Relaxed structures: Hf2ZrCN2

The amount of Ti in Hf2ZrCN2 was varied, by putting it in place of one Hf atom (next to 1 C and 5 N) in cells of 30 and 12 atoms. In each cell the atoms and the lattice relaxed.

Hf2ZrCN2 (I4mm), relaxed in optB88-vdW (CP2K):
{"group": "I4mm", "cell": {"a": 3.234, "c": 13.787}, "sites": [["C", "2a", 0, 0, 0.1694], ["Hf", "2a", 0, 0, 0.3309], ["Hf", "2a", 0, 0, 0.6659], ["N", "2a", 0, 0, 0.4978], ["N", "2a", 0, 0, 0.833], ["Zr", "2a", 0, 0, 0.0031]]}

Ti substituting for Hf (next to 1 C and 5 N) in Hf2ZrCN2 (I4mm), 10% Ti, relaxed in r2SCAN (VASP):
{"group": "I4", "cell": {"a": 7.211, "c": 13.741}, "sites": [["C", "2a", 0, 0, 0.7707], ["C", "8c", 0.1, 0.7002, 0.2688], ["Hf", "2a", 0, 0, 0.2678], ["Hf", "8c", 0.0995, 0.7008, 0.7675], ["Hf", "8c", 0.1066, 0.6972, 0.4309], ["N", "2a", 0, 0, 0.0966], ["N", "2a", 0, 0, 0.4341], ["N", "8c", 0.1, 0.7001, 0.5973], ["N", "8c", 0.1008, 0.6985, 0.9335], ["Ti", "2a", 0, 0, 0.9269], ["Zr", "2a", 0, 0, 0.6035], ["Zr", "8c", 0.0987, 0.7022, 0.1022]]}

Ti substituting for Hf (next to 1 C and 5 N) in Hf2ZrCN2 (I4mm), 10% Ti, relaxed in PBEsol (Quantum ESPRESSO):
{"group": "I4", "cell": {"a": 7.171, "c": 13.652}, "sites": [["C", "2a", 0, 0, 0.7711], ["C", "8c", 0.1, 0.7001, 0.2682], ["Hf", "2a", 0, 0, 0.2673], ["Hf", "8c", 0.0997, 0.7007, 0.7673], ["Hf", "8c", 0.1051, 0.6977, 0.4317], ["N", "2a", 0, 0, 0.0965], ["N", "2a", 0, 0, 0.4341], ["N", "8c", 0.0999, 0.7001, 0.598], ["N", "8c", 0.1003, 0.7007, 0.9334], ["Ti", "2a", 0, 0, 0.928], ["Zr", "2a", 0, 0, 0.6031], ["Zr", "8c", 0.0987, 0.7021, 0.1013]]}

Ti substituting for Hf (next to 1 C and 5 N) in Hf2ZrCN2 (I4mm), 10% Ti, relaxed in optB88-vdW (CP2K):
{"group": "I4", "cell": {"a": 7.216, "c": 13.734}, "sites": [["C", "2a", 0, 0, 0.7709], ["C", "8c", 0.1001, 0.7002, 0.2691], ["Hf", "2a", 0, 0, 0.2676], ["Hf", "8c", 0.0995, 0.7008, 0.7671], ["Hf", "8c", 0.1071, 0.6971, 0.4311], ["N", "2a", 0, 0, 0.0972], ["N", "2a", 0, 0, 0.4336], ["N", "8c", 0.0999, 0.7001, 0.5977], ["N", "8c", 0.1011, 0.6976, 0.9329], ["Ti", "2a", 0, 0, 0.9274], ["Zr", "2a", 0, 0, 0.6034], ["Zr", "8c", 0.0986, 0.7023, 0.102]]}

Ti substituting for Hf (next to 1 C and 5 N) in Hf2ZrCN2 (I4mm), 25% Ti, relaxed in r2SCAN (VASP):
12
Lattice="-3.2142 3.2142 0 -3.2152 -3.2152 0 1.6076 1.6076 6.8132" pbc="T T T"
N -1.608 -1.608 0.033
Zr 0 0 0.001
N -1.607 1.607 0.048
Hf -1.608 -1.608 2.29
N -3.215 -0.001 2.271
N 0 0 2.275
Ti -1.607 1.607 2.34
C -1.608 -1.608 4.514
Hf -3.215 -0.001 4.505
Hf 0 0 4.508
C -1.607 1.607 4.485
Zr -1.607 1.607 6.797

Ti substituting for Hf (next to 1 C and 5 N) in Hf2ZrCN2 (I4mm), 25% Ti, relaxed in PBEsol (Quantum ESPRESSO):
12
Lattice="-3.1953 3.1953 0 -3.1964 -3.1964 0 1.5982 1.5982 6.7697" pbc="T T T"
N -1.598 -1.598 0.024
Zr 0 0 0.008
N -1.598 1.598 0.05
Hf -1.598 -1.598 2.268
N -3.196 -0.001 2.256
N 0 0 2.26
Ti -1.598 1.598 2.309
C -1.598 -1.598 4.493
Hf -3.196 -0.001 4.481
Hf 0 0 4.484
C -1.598 1.598 4.452
Zr -1.598 1.598 6.762

Ti substituting for Hf (next to 1 C and 5 N) in Hf2ZrCN2 (I4mm), 25% Ti, relaxed in optB88-vdW (CP2K):
12
Lattice="-3.2169 3.2169 0 -3.2172 -3.2172 0 1.6086 1.6086 6.8108" pbc="T T T"
N -1.609 -1.609 0.028
Zr 0 0 0.004
N -1.608 1.608 0.036
Hf -1.609 -1.609 2.287
N -3.217 0 2.278
N 0 0 2.281
Ti -1.608 1.608 2.332
C -1.609 -1.609 4.51
Hf -3.217 0 4.507
Hf 0 0 4.51
C -1.608 1.608 4.484
Zr -1.608 1.608 6.797
